Relaxed structures: NbSe2

In NbSe2, one Nb atom in 8 was replaced by Mg or Te. All runs used one cell of 24 atoms, in which the atoms and the lattice relaxed.

Mg substituting for Nb in NbSe2 (P63/mmc), 1 in 8, relaxed in r2SCAN+D3(BJ):
{"group": "P-6m2", "cell": {"a": 6.957, "c": 12.905}, "sites": [["Mg", "1a", 0, 0, 0], ["Nb", "1f", "2/3", "1/3", 0.5], ["Nb", "3j", 0.0175, 0.5087, 0], ["Nb", "3k", 0.1736, 0.3472, 0.5], ["Se", "2g", 0, 0, 0.3761], ["Se", "2i", "2/3", "1/3", 0.1242], ["Se", "6n", 0.1719, 0.3439, 0.1325], ["Se", "6n", 0.5014, 0.0029, 0.3703]]}

Mg substituting for Nb in NbSe2 (P63/mmc), 1 in 8, relaxed in rVV10:
{"group": "P-6m2", "cell": {"a": 7.053, "c": 12.961}, "sites": [["Mg", "1a", 0, 0, 0], ["Nb", "1f", "2/3", "1/3", 0.5], ["Nb", "3j", 0.017, 0.5085, 0], ["Nb", "3k", 0.1728, 0.3455, 0.5], ["Se", "2g", 0, 0, 0.374], ["Se", "2i", "2/3", "1/3", 0.1257], ["Se", "6n", 0.1719, 0.3438, 0.1344], ["Se", "6n", 0.5012, 0.0024, 0.3686]]}

Mg substituting for Nb in NbSe2 (P63/mmc), 1 in 8, relaxed in HSE06+D3(BJ):
{"group": "P-6m2", "cell": {"a": 6.82, "c": 12.411}, "sites": [["Mg", "1a", 0, 0, 0], ["Nb", "1f", "2/3", "1/3", 0.5], ["Nb", "3j", 0.0191, 0.5096, 0], ["Nb", "3k", 0.1747, 0.3494, 0.5], ["Se", "2g", 0, 0, 0.3725], ["Se", "2i", "2/3", "1/3", 0.1284], ["Se", "6n", 0.1718, 0.3436, 0.1382], ["Se", "6n", 0.5022, 0.0043, 0.3649]]}

Te substituting for Nb in NbSe2 (P63/mmc), 1 in 8, relaxed in r2SCAN+D3(BJ):
{"group": "Amm2", "cell": {"a": 12.849, "b": 7.043, "c": 12.175}, "sites": [["Nb", "2a", 0, 0, 0.6641], ["Nb", "2b", 0.5, 0, 0.3303], ["Nb", "2b", 0.5, 0, 0.8372], ["Nb", "4d", 0, 0.245, 0.4242], ["Nb", "4e", 0.5, 0.2394, 0.0762], ["Se", "4c", 0.1261, 0, 0.8347], ["Se", "4c", 0.1291, 0, 0.3491], ["Se", "4c", 0.3708, 0, 0.1648], ["Se", "4c", 0.3768, 0, 0.6635], ["Se", "8f", 0.1382, 0.2241, 0.584], ["Se", "8f", 0.3708, 0.2481, 0.4124], ["Te", "2a", 0, 0, 0.118]]}

Te substituting for Nb in NbSe2 (P63/mmc), 1 in 8, relaxed in rVV10:
{"group": "Amm2", "cell": {"a": 12.934, "b": 7.159, "c": 12.341}, "sites": [["Nb", "2a", 0, 0, 0.3375], ["Nb", "2a", 0, 0, 0.8313], ["Nb", "2b", 0.5, 0, 0.1648], ["Nb", "4d", 0, 0.2403, 0.5771], ["Nb", "4e", 0.5, 0.2456, 0.9256], ["Se", "4c", 0.1245, 0, 0.1642], ["Se", "4c", 0.1305, 0, 0.6653], ["Se", "4c", 0.37, 0, 0.8504], ["Se", "4c", 0.3726, 0, 0.3358], ["Se", "8f", 0.1307, 0.2485, 0.9131], ["Se", "8f", 0.3594, 0.2226, 0.0848], ["Te", "2b", 0.5, 0, 0.6187]]}

Te substituting for Nb in NbSe2 (P63/mmc), 1 in 8, relaxed in HSE06+D3(BJ) (doubtful: this method may have relaxed the cell to another structure than the given one):
{"group": "Amm2", "cell": {"a": 12.426, "b": 6.868, "c": 11.913}, "sites": [["Nb", "2a", 0, 0, 0.1695], ["Nb", "2a", 0, 0, 0.6618], ["Nb", "2b", 0.5, 0, 0.8372], ["Nb", "4d", 0, 0.2383, 0.4236], ["Nb", "4e", 0.5, 0.237, 0.0771], ["Se", "4c", 0.1268, 0, 0.8361], ["Se", "4c", 0.1342, 0, 0.3342], ["Se", "4c", 0.3623, 0, 0.156], ["Se", "4c", 0.3711, 0, 0.6631], ["Se", "8f", 0.1342, 0.2474, 0.0874], ["Se", "8f", 0.3597, 0.2294, 0.9176], ["Te", "2b", 0.5, 0, 0.3508]]}
